Monoclinic SnPt2O6 from first principles

The starting structure is a calculated one from the Alexandria database (agm005755723).

How was it computed?
Structure relaxed by HSE06+D3 in the program VASP. Also run on that structure: G0W0@PBEsol (VASP) and the hybrid HISS+SOC (our DFT code). Relaxed separately: r2SCAN+D3(BJ) (our DFT code).

Computing times, on virtual CPUs of a shared AMD EPYC server
Method | k-points | One run
HSE06+D3 (VASP) | 5×3×5 | not given
r2SCAN+D3(BJ) (our DFT code) | 7×4×7 | 46 s on 1 CPU
r2SCAN+D3(BJ)-ATM (our DFT code) | 7×4×7 | 31 s on 1 CPU
mTASK (VASP) | 7×4×7 | not given
HISS+SOC (our DFT code) | 5×3×5 | 1.9 min on 4 CPUs
G0W0@PBEsol (VASP) | 6×3×6 | not given
One run is the wall time to compute the 9-atom cell from scratch, at fixed geometry with those k-points, plus any analysis of its bands, orbitals and charges, which differs between methods. Semilocal runs correct the energies, forces and stresses of HSE06+D3 (VASP) and HISS+SOC (our DFT code) for a coarse k-mesh, and a single run's time leaves them out.

The G0W0@PBEsol gap is rough, as its basis and k-mesh aren't fully converged. HSE06+D3 (VASP): In tests on layered crystals, this functional mostly had a layer's own lattice within 1%, but put the layers 2 to 3% too far apart. HISS is a doubly range-separated hybrid on PBE, with exact exchange only at middle range. The HSE06+D3 k-mesh is coarse, which can put its gap about 0.05 eV off.

Where are the atoms?
The crystal is monoclinic (C2/m). Its primitive cell in fractional coordinates:
a, b, c = 3.131, 5.67, 6.445 Å; α, β, γ = 94.11°, 104.06°, 90°
O 0.1636 0.1129 0.3272
O 0.8364 0.8871 0.6728
O 0.1748 0.5639 0.3495
O 0.8252 0.4361 0.6505
O 0.4905 0.7603 0.9811
O 0.5095 0.2397 0.0189
Sn 0 0 0
Pt 0.3328 0.6631 0.6656
Pt 0.6672 0.3369 0.3344

Sn has 6 O at 2.07 to 2.10 Å; Pt has 6 O at 2.01 to 2.02 Å.

What does the calculation predict?
Property | Method and value
Band gap (eV) | HSE06+D3 gives 3.28, G0W0@PBEsol gives 2.89, r2SCAN+D3(BJ) gives 1.92, HISS+SOC gives 4.29
Formation energy (eV/atom) | r2SCAN+D3(BJ) gives −0.949
Volume per atom (Å³) | HSE06+D3 gives 12.30, r2SCAN+D3(BJ) gives 12.13
Harmonic-mean electron mass (m_e) | HISS+SOC gives 1.067
Harmonic-mean hole mass (m_e) | HISS+SOC gives 2.45

In HSE06+D3 the gap is indirect; the conduction edge is mainly Pt d and O p.

What is known of its stability?
At 0 K, rVV10 in our DFT code finds no imaginary vibration at the zone centre.